Relaxed structures: CuZr

In CuZr, a fraction x of the Zr atoms was replaced by Zn. Every composition used one cell of 6 atoms with 3 of these sites, and the atoms and the lattice relaxed.

CuZr (R-3m), relaxed in PBEsol (VASP):
{"group": "R-3m", "cell": {"a": 4.562, "c": 5.59}, "sites": [["Cu", "3a", 0, 0, 0], ["Zr", "3b", 0, 0, 0.5]]}
